Relaxed structures from a DFT study of Si on O's site in Y3Al5O12 (Ia-3d)

They can include metastable forms and reference structures, such as a clean host or a free molecule. Learned potentials proposed many of the starting structures, and made any amorphous part.

A periodic cell (Al20O47SiY12, charge +3, atomic moments summing to 0.6 μB), relaxed in r2SCAN:
80
Lattice="6.0052 6.0052 -6.0052 6.0052 6.0052 6.0052 6.0052 -6.0052 -6.0052" pbc="T T T"
O 11.628 0.627 -10.239
Al 10.482 0.036 -9.056
Al 9.045 -2.812 -8.951
O 13.247 2.406 -8.638
O 9.368 1.236 -8.37
Al 12.052 2.995 -7.49
O 8.359 3.658 -7.263
O 7.819 -0.331 -6.619
O 6.618 -4.228 -6.391
O 12.611 4.26 -6.372
O 11.465 1.798 -6.285
Al 11.976 -0.032 -6.182
Al 9.019 -1.458 -5.99
Al 6.026 -0.016 -6.025
Y 8.983 1.518 -5.991
Y 14.989 4.552 -6.039
Al 9.054 4.575 -5.889
O 6.614 1.807 -5.639
O 10.271 -0.316 -5.392
O 7.777 5.675 -5.444
O 13.778 6.404 -5.405
O 8.405 -2.576 -4.779
O 9.569 3.376 -4.777
O 14.312 2.389 -4.695
Y 6.028 -2.991 -4.517
Al 5.975 3.01 -4.498
Y 11.802 3.257 -4.482
O 6.394 -0.59 -4.233
O 11.578 5.49 -4.248
O 15.338 4.839 -3.665
O 8.65 1.224 -3.627
O 9.353 7.247 -3.609
O 4.705 2.418 -3.366
O 7.194 3.604 -3.373
O 13.235 8.45 -3.338
Al 3.103 -3.087 -3.092
Y 4.584 0.026 -3.1
Al 8.987 -2.964 -3.011
Al 7.526 0.016 -3.014
Y 10.53 0.024 -3.001
Al 8.965 2.997 -2.967
Y 7.489 6.006 -3.039
Al 10.471 6.04 -2.984
Y 13.467 6.081 -3.018
O 13.232 3.641 -2.657
O 4.823 -2.453 -2.62
O 10.75 2.422 -2.613
O 8.663 -1.179 -2.389
O 9.357 4.8 -2.417
O 5.581 5.384 -1.853
O 6.372 0.635 -1.82
O 11.619 6.624 -1.786
Y 6.012 3.001 -1.498
Al 12.014 2.995 -1.509
Y 11.869 8.942 -1.481
O 8.358 2.648 -1.212
O 3.567 3.367 -1.203
O 9.568 8.67 -1.191
O 4.168 -0.308 -0.663
O 7.771 6.36 -0.692
O 10.191 0.36 -0.628
O 11.425 4.225 -0.379
Al 9.018 7.446 -0.094
Al 11.948 0.021 0.022
Al 6.011 0.073 -0.039
Al 8.992 1.504 -0.035
Y 9.018 4.485 -0.003
Y 3.013 1.56 0.111
O 5.406 1.831 0.363
O 6.589 4.277 0.367
O 11.349 10.222 0.39
O 10.231 6.374 0.574
O 9.652 2.589 1.174
Al 6.013 3.044 1.509
Si 7.409 7.102 2.121
O 8.774 4.679 2.397
O 4.768 3.614 2.627
O 8.423 6.984 3.522
Al 7.922 5.191 3.825
O 6.27 5.322 4.242

A periodic cell (Al20O47SiY12, charge +2), relaxed in r2SCAN:
80
Lattice="6.0052 6.0052 -6.0052 6.0052 6.0052 6.0052 6.0052 -6.0052 -6.0052" pbc="T T T"
O 11.608 0.617 -10.234
Al 10.485 -0.079 -9.051
Al 9.038 2.841 -8.981
O 13.197 2.435 -8.674
O 9.373 1.129 -8.42
Al 11.987 3.027 -7.542
O 8.433 3.394 -7.289
O 6.578 -4.292 -6.572
O 7.788 -0.379 -6.612
O 11.356 1.818 -6.417
O 12.674 4.192 -6.38
Al 11.96 -0.021 -6.154
Al 9.002 -1.473 -5.965
Al 6.028 -0.003 -6.018
Y 8.979 1.502 -6.001
Al 8.999 4.518 -6.043
Y 14.999 4.53 -6.016
Al 17.871 5.892 -5.881
O 6.633 1.794 -5.655
O 7.79 5.703 -5.493
O 10.233 -0.334 -5.388
O 13.785 6.364 -5.367
O 8.384 -2.632 -4.781
O 9.552 3.377 -4.815
Y 11.845 3.132 -4.55
Y 6.003 -2.988 -4.536
Al 5.985 2.942 -4.491
O 6.359 -0.622 -4.222
O 11.629 5.381 -4.215
O 8.631 1.195 -3.634
O 15.342 4.697 -3.644
O 9.383 7.232 -3.535
O 4.749 2.364 -3.378
O 7.202 3.59 -3.388
O 13.264 8.45 -3.371
Al 8.986 -2.974 -2.986
Y 4.434 0.01 -3.036
Al 7.494 -0.006 -3.015
Y 10.517 -0.029 -3.046
Al 8.966 2.974 -3.029
Y 7.511 5.981 -3.048
Al 10.512 5.995 -2.985
Y 13.49 5.978 -3
Al 3.049 3.006 -2.841
O 4.732 -2.38 -2.686
O 10.756 2.386 -2.697
O 13.231 3.588 -2.664
O 8.663 -1.192 -2.402
O 9.391 4.751 -2.446
O 2.866 1.292 -2.012
O 5.631 5.376 -1.855
O 6.367 0.591 -1.796
O 11.662 6.61 -1.809
Al 11.944 3.051 -1.577
Y 6.033 2.959 -1.515
Y 12.016 9.013 -1.504
O 8.401 2.606 -1.237
O 9.593 8.701 -1.19
O 3.696 3.455 -1.143
O 7.854 6.345 -0.811
O 4.288 -0.431 -0.558
O 10.164 0.358 -0.541
O 11.409 4.196 -0.389
Y 9.025 4.5 -0.094
Al 9.064 7.431 -0.136
Al 6.039 -0.014 -0.021
Al 8.961 1.515 0.024
Y 3.267 1.545 0.194
O 6.606 4.193 0.279
O 5.478 1.77 0.405
O 10.292 6.372 0.502
O 11.319 10.172 0.462
O 9.557 2.686 1.229
O 8.209 8.086 1.329
Al 6.058 3.045 1.495
Si 7.29 6.575 1.819
O 8.429 5.335 2.066
O 4.795 3.608 2.605
Al 7.253 6.671 4.1
O 6.232 5.29 4.39

A periodic cell (Al20O47SiY12, charge +5, atomic moments summing to 0.5 μB), relaxed in r2SCAN:
80
Lattice="6.0052 6.0052 -6.0052 6.0052 6.0052 6.0052 6.0052 -6.0052 -6.0052" pbc="T T T"
O 11.63 0.621 -10.275
Al 9.101 -2.883 -9.09
Al 10.477 0.027 -9.083
Al 14.97 2.964 -9.029
O 13.232 2.324 -8.716
O 9.405 1.266 -8.392
Al 12.041 2.963 -7.589
O 8.308 3.722 -7.325
O 7.796 -0.377 -6.684
O 12.632 4.206 -6.475
O 11.486 1.728 -6.382
Al 8.988 -1.525 -6.082
Y 9.007 1.467 -6.063
Y 14.971 4.501 -6.076
Al 6.036 0.026 -5.994
Al 17.91 5.995 -5.978
Al 9.059 4.543 -5.908
O 6.664 1.798 -5.673
O 10.256 -0.372 -5.477
O 7.778 5.688 -5.473
O 13.784 6.393 -5.471
O 8.427 -2.654 -4.83
O 14.376 2.617 -4.755
O 9.626 3.304 -4.824
Y 12.024 3.076 -4.666
Y 6.043 -3.005 -4.596
Al 6.037 3.027 -4.555
O 11.718 5.361 -4.27
O 6.397 -0.586 -4.25
O 8.65 1.168 -3.657
O 15.297 4.846 -3.644
O 9.381 7.126 -3.614
O 4.79 2.428 -3.421
O 7.268 3.648 -3.426
O 13.247 8.457 -3.363
Y 10.408 -0.167 -3.132
Y 4.582 0.059 -3.149
Al 8.924 2.901 -3.09
Y 7.467 6.02 -3.104
Al 10.58 5.992 -3.082
Y 13.531 6.177 -3.116
Al 7.501 -0.018 -3.019
O 4.828 -2.435 -2.701
O 10.973 2.094 -2.654
O 13.076 3.297 -2.554
O 8.61 -1.256 -2.439
O 9.872 4.486 -2.424
O 2.42 1.015 -2.234
Si 12.765 1.533 -2.21
O 5.606 5.333 -1.935
O 6.369 0.641 -1.842
Al 11.397 3.582 -1.766
O 11.665 6.574 -1.829
Y 6.032 2.967 -1.535
Y 11.837 8.832 -1.511
O 8.438 2.66 -1.288
O 3.578 3.326 -1.295
O 9.557 8.604 -1.243
O 10.189 0.304 -0.659
O 7.774 6.325 -0.666
O 4.236 -0.373 -0.624
O 12.539 1.766 -0.56
Al 5.954 5.922 -0.282
O 11.342 4.308 -0.244
Al 6.036 0.005 -0.082
Al 9.009 1.48 -0.095
Al 8.954 7.496 -0.007
Y 3.135 1.516 0.065
Y 8.967 4.516 0.078
O 11.423 10.21 0.279
O 5.428 1.795 0.361
O 6.574 4.279 0.366
O 10.22 6.431 0.587
O 9.635 2.566 1.136
Al 6.019 3.026 1.484
O 8.758 4.729 2.321
O 4.774 3.569 2.621
Al 9.132 2.942 2.863
Al 7.949 5.223 3.742
O 6.319 5.705 4.078

A periodic cell (Al40O95SiY24, charge -2), relaxed in r2SCAN:
160
Lattice="0 0 -12.0104 0 12.0104 0 12.0104 0 0" pbc="T T T"
Y 3.056 1.5 -11.967
Al 3.002 4.508 -11.984
Al 0.009 5.986 -12.006
Al 6.015 6.001 -11.987
Y 3 7.496 -11.977
Al 9.018 7.496 -11.996
Al 3.037 10.483 -11.967
Al 6.026 11.989 -12
Al 12.001 11.989 -11.976
O 5.416 1.779 -11.634
O 6.604 4.22 -11.616
O 0.597 7.775 -11.627
O 11.364 10.202 -11.577
O 7.799 0.366 -11.402
O 4.221 5.637 -11.381
O 10.228 6.355 -11.399
O 1.814 11.625 -11.4
O 9.591 2.634 -10.817
O 2.392 3.372 -10.785
O 8.398 8.617 -10.788
O 3.636 9.332 -10.776
Y 0.001 2.988 -10.539
Al 5.989 3.004 -10.496
Y 5.998 8.998 -10.489
Al 11.994 8.976 -10.495
O 11.623 0.614 -10.244
O 0.37 5.395 -10.22
O 6.368 6.605 -10.209
O 5.642 11.405 -10.209
O 3.373 1.208 -9.616
O 8.612 4.783 -9.627
O 2.627 7.205 -9.597
O 9.332 10.776 -9.629
O 7.188 2.394 -9.366
O 4.767 3.599 -9.37
O 10.772 8.371 -9.377
O 1.217 9.566 -9.384
Al 10.464 12.008 -9.072
Al 2.972 2.977 -8.971
Al 8.98 2.993 -9.024
Al 1.496 5.99 -9.003
Y 4.497 5.995 -8.993
Al 7.49 5.989 -9.001
Y 10.493 5.98 -9.019
Al 3.016 8.989 -8.982
Al 8.988 8.987 -9.01
Y 1.511 11.956 -9.05
Al 4.484 11.997 -8.994
Y 7.477 12.004 -9.003
O 1.177 2.431 -8.674
O 10.765 3.641 -8.7
O 4.793 8.354 -8.627
O 7.197 9.59 -8.628
O 9.327 1.203 -8.474
O 3.412 10.726 -8.472
O 2.632 4.792 -8.399
O 8.627 7.194 -8.399
O 11.571 11.339 -7.887
O 5.606 0.61 -7.788
O 6.361 5.391 -7.786
O 0.356 6.607 -7.801
Al 11.966 3.023 -7.55
Y 5.934 2.969 -7.489
Y 0.011 8.955 -7.526
Al 5.975 9.001 -7.49
O 3.546 2.615 -7.206
O 8.371 3.364 -7.24
O 2.406 8.638 -7.207
O 9.563 9.348 -7.237
O 1.919 0.317 -6.974
O 11.177 1.832 -6.556
O 10.207 5.615 -6.611
O 4.23 6.394 -6.594
O 7.723 11.635 -6.648
O 0.576 4.237 -6.41
O 6.606 7.792 -6.368
O 5.375 10.212 -6.359
Al 11.807 11.952 -6.191
Al 8.909 10.477 -6.05
Y 8.961 1.49 -6.003
Y 3.02 4.51 -6.006
Al 8.953 4.507 -6.038
Al 0.001 6.033 -6.016
Al 5.998 6.014 -5.996
Al 3.012 7.523 -5.986
Y 9.007 7.5 -5.998
Al 5.946 12.005 -6.002
Al 2.837 1.471 -5.909
Y 2.885 10.577 -5.907
O 0.572 10.13 -5.744
O 6.572 1.786 -5.622
O 5.414 4.232 -5.627
O 11.377 7.783 -5.645
O 10.113 11.596 -5.491
O 4.193 0.357 -5.374
O 7.778 5.653 -5.404
O 1.782 6.389 -5.405
O 2.754 2.82 -4.753
O 9.512 3.404 -4.787
O 3.611 8.626 -4.754
O 8.373 9.36 -4.796
Al 5.981 3.008 -4.487
Y 11.784 3.219 -4.537
Al 0.003 9.004 -4.513
Y 5.996 9.015 -4.489
Si 0.82 0.858 -4.407
O 11.633 5.511 -4.21
O 5.645 6.628 -4.193
O 6.407 11.402 -4.221
O 8.653 1.216 -3.613
O 9.376 7.234 -3.61
O 3.402 4.857 -3.523
O 7.207 3.628 -3.364
O 1.22 8.408 -3.361
O 10.8 9.593 -3.376
O 2.778 10.706 -3.401
O 4.849 2.39 -3.293
Y 4.56 0.013 -2.997
Y 10.632 0.042 -3.035
Al 3.036 3.034 -2.964
Al 8.966 3.008 -2.986
Y 1.523 6.002 -2.998
Al 4.53 6.043 -2.953
Y 7.512 6.018 -2.996
Al 10.504 6.046 -2.972
Al 9.022 9.02 -3.006
Al 7.553 11.995 -3.003
Al 3.056 8.971 -2.943
Al 1.665 11.881 -2.669
O 10.704 2.5 -2.582
O 1.225 3.662 -2.642
O 7.259 8.382 -2.616
O 4.863 9.556 -2.599
O 9.363 4.826 -2.387
O 8.663 10.776 -2.395
O 3.385 7.233 -2.336
O 2.806 1.182 -2.176
O 6.421 0.572 -1.771
O 5.666 5.419 -1.759
O 11.649 6.606 -1.763
O 0.381 11.271 -1.629
Al 0.025 2.976 -1.542
Y 6.011 3.002 -1.482
Y 0 8.995 -1.484
Al 6.063 8.982 -1.472
O 8.36 2.64 -1.207
O 3.635 3.407 -1.18
O 9.629 8.62 -1.204
O 2.41 9.343 -1.152
O 10.225 0.369 -0.601
O 1.793 5.64 -0.581
O 7.803 6.367 -0.582
O 4.27 11.584 -0.548
O 0.609 1.764 -0.387
O 11.429 4.205 -0.38
O 5.427 7.78 -0.347
O 6.653 10.2 -0.339
Al 9.001 1.496 -0.018
Y 9.018 4.496 -0.006
Y 9.017 10.503 -0.011

A periodic cell (Al40O95SiY24), relaxed in r2SCAN:
160
Lattice="0 0 -12.0104 0 12.0104 0 12.0104 0 0" pbc="T T T"
Al 2.99 4.51 -11.985
Al 0 5.99 -12.003
Al 5.997 5.999 -12
Y 2.998 7.49 -11.983
Al 9.007 7.504 -12.004
Al 3.05 10.472 -11.969
Al 6.031 11.989 -12.003
Al 12 11.995 -11.982
Y 3.065 1.492 -11.946
O 5.404 1.778 -11.635
O 6.588 4.219 -11.635
O 0.601 7.78 -11.626
O 11.379 10.212 -11.588
O 7.803 0.366 -11.407
O 4.212 5.632 -11.382
O 10.219 6.362 -11.405
O 1.822 11.624 -11.41
O 9.602 2.64 -10.819
O 2.398 3.368 -10.783
O 8.405 8.629 -10.788
O 3.637 9.339 -10.765
Y 0 2.997 -10.544
Al 5.992 3.004 -10.503
Y 6.014 8.997 -10.494
Al 12.006 8.988 -10.495
O 11.644 0.618 -10.245
O 0.375 5.399 -10.223
O 6.365 6.61 -10.215
O 5.647 11.402 -10.212
O 3.379 1.212 -9.576
O 8.617 4.798 -9.631
O 2.635 7.21 -9.598
O 9.36 10.795 -9.624
O 7.206 2.397 -9.384
O 4.773 3.597 -9.363
O 10.786 8.39 -9.371
O 1.225 9.591 -9.378
Al 10.488 0.016 -9.058
Y 1.518 11.965 -9.06
Al 2.98 3.007 -8.994
Al 8.995 3.01 -9.036
Al 1.496 6.003 -9.003
Y 4.5 6 -9
Al 7.497 6.009 -9.006
Y 10.495 6.006 -9.028
Al 3.022 8.991 -8.985
Al 9.005 9.009 -9.008
Al 4.507 11.988 -8.991
Y 7.503 12.007 -9.01
O 1.202 2.433 -8.653
O 10.781 3.657 -8.697
O 4.801 8.365 -8.617
O 7.219 9.605 -8.628
O 9.357 1.225 -8.454
O 2.626 4.793 -8.386
O 8.63 7.218 -8.392
O 3.402 10.75 -8.42
O 11.616 11.397 -7.862
O 5.627 0.608 -7.781
O 6.368 5.401 -7.789
O 0.358 6.626 -7.801
Al 11.992 3.067 -7.551
Y 6.005 3.001 -7.507
Y 0.001 9 -7.519
Al 6.002 9.006 -7.495
O 8.377 3.38 -7.25
O 3.593 2.666 -7.174
O 2.409 8.628 -7.207
O 9.612 9.383 -7.227
O 1.863 0.338 -6.863
O 10.211 5.631 -6.6
O 4.195 6.34 -6.599
O 7.799 11.649 -6.62
O 11.247 1.894 -6.5
O 0.605 4.269 -6.391
O 6.593 7.789 -6.362
O 5.407 10.218 -6.361
Al 11.966 0.021 -6.178
Al 3.015 1.42 -6.094
Al 8.934 4.537 -6.051
Y 8.992 1.511 -6.024
Y 2.98 4.508 -5.991
Al 5.99 6.006 -6.001
Al -0.001 6.072 -6.024
Al 3.009 7.5 -5.994
Y 9.006 7.526 -6.002
Al 9.016 10.519 -6.012
Al 6.009 11.995 -6.007
Y 2.959 10.498 -5.95
O 0.615 10.204 -5.692
O 6.591 1.784 -5.631
O 5.387 4.215 -5.639
O 11.4 7.819 -5.65
O 4.215 0.338 -5.401
O 7.763 5.665 -5.402
O 1.782 6.381 -5.394
O 10.241 11.658 -5.433
O 9.463 3.426 -4.788
O 3.621 8.616 -4.777
O 8.407 9.397 -4.795
O 2.213 2.325 -4.736
Y 11.661 3.31 -4.553
Al 5.975 2.998 -4.506
Al 0.022 9.025 -4.507
Y 6.013 9.012 -4.492
Si 0.916 1.049 -4.292
O 11.607 5.539 -4.208
O 5.614 6.596 -4.213
O 6.414 11.405 -4.218
O 8.657 1.225 -3.617
O 3.352 4.725 -3.644
O 9.363 7.256 -3.619
O 4.745 2.396 -3.391
O 7.167 3.609 -3.357
O 1.226 8.403 -3.361
O 10.82 9.629 -3.378
O 2.767 10.699 -3.441
Y 10.615 0.095 -3.011
Al 8.922 3.019 -2.973
Y 1.488 6.001 -2.981
Al 4.492 5.952 -3.014
Y 7.486 6.034 -2.993
Al 10.473 6.071 -2.965
Al 3.055 8.944 -2.962
Al 9.034 9.04 -3.01
Y 4.58 11.974 -2.989
Al 7.557 12.007 -3.003
Al 2.983 2.97 -2.91
O 1.206 3.646 -2.66
O 10.665 2.518 -2.584
O 7.257 8.402 -2.631
O 4.849 9.542 -2.613
Al 1.703 11.841 -2.62
O 9.334 4.84 -2.397
O 3.368 7.163 -2.393
O 8.698 10.815 -2.396
O 2.822 1.165 -2.175
O 6.408 0.593 -1.787
O 5.623 5.389 -1.783
O 11.637 6.61 -1.764
O 0.364 11.269 -1.666
Al 0.002 2.97 -1.548
Y 5.979 3.008 -1.49
Al 6.052 8.978 -1.478
Y 11.998 8.982 -1.484
O 8.334 2.645 -1.203
O 3.61 3.403 -1.19
O 9.626 8.628 -1.213
O 2.428 9.341 -1.171
O 10.23 0.388 -0.619
O 1.784 5.634 -0.594
O 7.782 6.379 -0.595
O 4.273 11.58 -0.56
O 0.614 1.762 -0.401
O 11.425 4.205 -0.385
O 5.408 7.777 -0.356
O 6.652 10.203 -0.356
Al 8.996 1.508 -0.02
Y 9.001 4.505 -0.009
Y 9.025 10.507 -0.007

A periodic cell (Al40O95SiY24, charge +2), relaxed in r2SCAN:
160
Lattice="0 0 -12.0104 0 12.0104 0 12.0104 0 0" pbc="T T T"
Al 8.97 1.499 -11.98
Al 2.971 4.465 -11.98
Y 8.988 4.494 -12.004
Al 5.99 5.983 -12.003
Al 12.006 5.979 -12.003
Al 8.984 7.489 -11.992
Y 8.968 10.478 -11.966
Al 5.995 12.002 -12.001
Al 11.999 11.997 -12.005
O 5.375 1.78 -11.634
O 6.605 4.199 -11.645
O 0.603 7.766 -11.622
O 11.395 10.209 -11.594
O 1.806 11.595 -11.466
O 7.772 0.36 -11.385
O 4.2 5.592 -11.396
O 10.215 6.363 -11.399
O 9.596 2.63 -10.786
O 8.396 8.62 -10.763
O 3.616 9.347 -10.812
O 2.354 3.321 -10.747
Al 6 2.992 -10.509
Y 11.998 2.978 -10.536
Y 6.002 8.99 -10.495
Al 11.999 8.973 -10.499
O 11.674 0.64 -10.297
O 0.374 5.397 -10.23
O 6.352 6.603 -10.217
O 5.645 11.411 -10.215
O 3.362 1.198 -9.599
O 8.596 4.814 -9.619
O 2.655 7.2 -9.603
O 9.382 10.809 -9.612
O 7.216 2.397 -9.371
O 4.787 3.602 -9.381
O 1.231 9.558 -9.383
O 10.787 8.423 -9.345
Y 1.606 11.819 -9.256
Al 10.512 0.051 -9.113
Y 10.477 6.055 -9.056
Y 7.513 0.011 -8.998
Al 3.032 2.984 -8.985
Al 8.984 3.033 -9.023
Al 1.493 6.013 -9.019
Y 4.5 5.972 -9.008
Al 7.486 6.027 -8.993
Al 3.044 8.955 -9.013
Al 9.003 9.03 -8.98
Al 4.531 12.007 -8.989
O 10.762 3.755 -8.756
O 4.811 8.366 -8.621
O 7.233 9.633 -8.614
O 3.445 10.717 -8.463
O 9.408 1.242 -8.423
O 1.062 2.277 -8.413
O 2.575 4.749 -8.411
O 8.622 7.245 -8.373
O 11.751 11.556 -7.951
O 5.653 0.594 -7.761
O 6.366 5.399 -7.777
O 0.361 6.655 -7.812
Al 11.931 3.355 -7.562
Y 6.025 3.031 -7.5
Y 0.005 9.003 -7.506
Al 6.022 8.996 -7.498
O 3.68 2.7 -7.218
O 8.416 3.373 -7.214
O 2.391 8.659 -7.208
O 9.664 9.43 -7.187
O 2.129 0.404 -6.914
Al 0.414 0.877 -6.926
O 10.233 5.615 -6.608
O 4.201 6.368 -6.612
O 7.862 11.662 -6.551
O 11.254 2.151 -6.473
O 0.65 4.364 -6.362
O 6.61 7.788 -6.357
O 5.426 10.226 -6.371
Y 3.127 10.505 -6.062
Al 6.049 0.001 -5.975
Al 3.151 1.532 -6.025
Y 8.989 1.54 -5.981
Y 3.002 4.531 -5.986
Al 8.991 4.518 -5.998
Al 5.995 6.004 -5.992
Al 0.007 6.075 -6.008
Al 3.007 7.519 -5.999
Y 8.987 7.497 -6.001
Al 9.027 10.497 -5.935
O 6.629 1.798 -5.623
O 5.397 4.22 -5.616
O 11.372 7.782 -5.646
O 0.566 10.129 -5.511
O 4.273 0.368 -5.357
O 7.784 5.642 -5.392
O 1.78 6.429 -5.371
O 10.258 11.594 -5.168
Si 11.998 11.665 -5.054
O 2.32 2.568 -4.844
O 9.572 3.399 -4.751
O 3.628 8.647 -4.797
O 8.403 9.354 -4.762
Al 5.988 2.999 -4.488
Y 11.921 3.211 -4.513
Y 6.008 8.989 -4.481
Al 11.968 8.857 -4.412
O 11.622 5.436 -4.206
O 5.624 6.595 -4.21
O 6.376 11.384 -4.205
O 8.612 1.208 -3.588
O 3.347 4.756 -3.621
O 9.363 7.2 -3.587
O 2.627 10.759 -3.624
O 4.745 2.383 -3.38
O 7.194 3.596 -3.348
O 1.212 8.346 -3.321
O 10.775 9.55 -3.323
Al 2.954 2.967 -3.025
Al 8.969 2.987 -2.987
Y 1.508 6.001 -2.967
Al 4.494 5.967 -3.007
Y 7.488 5.985 -2.99
Al 10.486 5.999 -2.962
Al 3.013 8.975 -3.006
Al 8.987 8.974 -2.966
Y 4.485 11.996 -3.003
Al 7.476 12.004 -2.984
Al 1.444 11.876 -2.943
Y 10.405 12.002 -2.772
O 10.83 2.324 -2.683
O 1.18 3.613 -2.673
O 7.209 8.382 -2.615
O 4.783 9.599 -2.619
O 2.54 1.171 -2.448
O 9.378 4.758 -2.379
O 3.377 7.191 -2.4
O 8.598 10.78 -2.353
O 6.349 0.605 -1.778
O 5.615 5.37 -1.78
O 11.63 6.593 -1.763
O 0.33 11.359 -1.701
Al 0.002 2.975 -1.52
Y 5.971 2.993 -1.493
Al 5.993 8.987 -1.485
Y 11.995 8.974 -1.449
O 8.405 2.611 -1.211
O 3.541 3.334 -1.213
O 9.593 8.628 -1.182
O 2.396 9.347 -1.231
O 1.776 5.605 -0.598
O 7.777 6.358 -0.598
O 4.216 11.637 -0.619
O 10.195 0.359 -0.543
O 0.616 1.769 -0.397
O 11.401 4.18 -0.374
O 5.386 7.769 -0.358
O 6.596 10.205 -0.351
Y 3.002 1.483 -0.022
Y 3.012 7.47 -0.005
Al 3.04 10.464 -0.04

A periodic cell (Al40O95SiY24, charge +4), relaxed in r2SCAN:
160
Lattice="0 0 -12.0104 0 12.0104 0 12.0104 0 0" pbc="T T T"
Al 6.012 0.007 -12.002
Al 8.994 1.506 -11.983
Al 2.969 4.521 -11.993
Y 8.992 4.515 -11.986
Al 5.995 6.011 -12.009
Y 3.018 7.501 -11.985
Al 8.981 7.497 -12.001
Y 8.971 10.512 -11.988
Al 11.944 12.001 -11.963
Y 3.039 1.525 -11.89
Al 3.096 10.552 -11.886
O 0.651 7.802 -11.675
O 5.39 1.798 -11.624
O 6.592 4.226 -11.626
O 11.377 10.204 -11.617
O 7.775 0.378 -11.392
O 4.182 5.654 -11.407
O 10.232 6.376 -11.433
O 1.8 11.654 -11.425
O 9.626 2.644 -10.788
O 2.381 3.388 -10.779
O 8.395 8.63 -10.788
O 3.622 9.337 -10.79
Al 5.998 3.012 -10.483
Y 11.994 3.01 -10.493
Al 0.016 8.993 -10.509
Y 6.029 8.989 -10.5
O 0.374 5.402 -10.25
O 11.637 0.609 -10.227
O 6.366 6.609 -10.223
O 5.609 11.401 -10.227
O 3.37 1.22 -9.595
O 8.645 4.8 -9.61
O 2.627 7.218 -9.618
O 9.359 10.798 -9.628
O 7.221 2.402 -9.373
O 4.771 3.605 -9.354
O 10.806 8.392 -9.382
O 1.23 9.618 -9.391
Al 4.511 -0.001 -8.99
Y 7.497 0.002 -9.014
Al 10.482 0.007 -9.046
Al 2.99 3.018 -8.993
Al 9.008 3.009 -9.006
Al 1.494 6.005 -9.022
Y 4.506 6.012 -9.016
Al 7.504 6.013 -9.003
Y 10.504 6.016 -9.022
Al 3.004 8.996 -8.995
Al 9.009 9.012 -9.005
Y 1.501 11.996 -9.04
O 1.22 2.379 -8.632
O 10.809 3.608 -8.608
O 4.783 8.403 -8.63
O 7.226 9.619 -8.636
O 9.381 1.221 -8.392
O 2.616 4.792 -8.386
O 8.646 7.222 -8.388
O 3.362 10.804 -8.398
O 11.631 11.401 -7.855
O 5.636 0.618 -7.781
O 6.37 5.398 -7.787
O 0.366 6.61 -7.802
Al 0.031 3 -7.497
Y 6.017 3.019 -7.505
Al 6.009 9.013 -7.512
Y 12.003 8.995 -7.528
O 3.572 2.656 -7.174
O 8.379 3.375 -7.232
O 2.372 8.646 -7.226
O 9.643 9.398 -7.218
O 1.76 0.378 -6.565
O 10.232 5.625 -6.562
O 4.197 6.351 -6.634
O 7.824 11.65 -6.598
O 6.602 7.793 -6.381
O 5.412 10.229 -6.376
O 11.434 1.806 -6.298
O 0.64 4.222 -6.345
Al 11.966 11.982 -6.188
Al 3.065 1.433 -6.059
Y 3.004 4.546 -6.061
Al 8.929 4.544 -6.05
Al 3.003 7.505 -6.051
Y 8.949 1.509 -6.026
Al 5.995 6.019 -6.008
Al 0.009 6.067 -6.04
Y 8.999 7.527 -6.015
Y 3.021 10.482 -6.026
Al 9.051 10.528 -5.998
Al 6.033 11.998 -6.022
O 6.606 1.795 -5.62
O 5.357 4.224 -5.606
O 11.434 7.819 -5.63
O 0.58 10.299 -5.621
O 4.253 0.342 -5.399
O 7.756 5.661 -5.399
O 1.78 6.403 -5.403
O 10.291 11.691 -5.373
O 9.477 3.413 -4.794
O 3.645 8.593 -4.833
O 8.415 9.399 -4.798
O 2.481 2.356 -4.6
Y 11.616 3.29 -4.582
Al 6.017 3.02 -4.498
Y 6.061 9.008 -4.527
Al 12.001 9.06 -4.507
O 11.645 5.456 -4.18
O 5.617 6.631 -4.216
O 6.414 11.408 -4.223
O 2.714 10.713 -3.673
O 8.644 1.223 -3.61
O 3.298 4.895 -3.603
O 9.358 7.231 -3.618
Si 1.441 1.513 -3.516
O 10.767 9.62 -3.386
O 4.788 2.429 -3.332
O 7.196 3.615 -3.341
O 1.219 8.48 -3.339
Al 3.118 8.969 -3.107
Y 4.608 11.988 -3.066
Al 7.532 0.007 -2.995
Al 8.931 3 -2.965
Y 7.488 6.015 -3
Al 10.463 6.035 -2.976
Al 4.506 6.08 -2.983
Y 1.468 6.233 -3.048
Al 8.985 9.012 -3.018
Y 10.494 11.99 -2.988
Al 3.243 3.267 -2.943
O 10.738 2.408 -2.658
O 1.26 3.11 -2.727
O 4.826 9.615 -2.655
O 7.228 8.406 -2.639
O 2.495 0.893 -2.352
O 9.367 4.787 -2.399
O 3.367 7.295 -2.366
O 8.663 10.81 -2.394
Al 1.867 11.174 -2.235
O 6.382 0.616 -1.797
O 5.589 5.39 -1.786
O 11.626 6.635 -1.795
O 0.238 11.317 -1.758
Al 11.932 2.91 -1.469
Y 11.819 8.942 -1.465
Al 6.024 9.006 -1.5
Y 6.066 2.995 -1.45
O 2.388 9.699 -1.295
O 8.384 2.638 -1.189
O 3.566 3.356 -1.195
O 9.576 8.632 -1.216
O 1.782 5.619 -0.698
O 10.201 0.382 -0.602
O 7.774 6.367 -0.611
O 4.223 11.678 -0.618
O 0.589 1.74 -0.36
O 11.437 4.21 -0.418
O 5.385 7.794 -0.381
O 6.605 10.229 -0.367
Al 0.007 5.992 -0.013
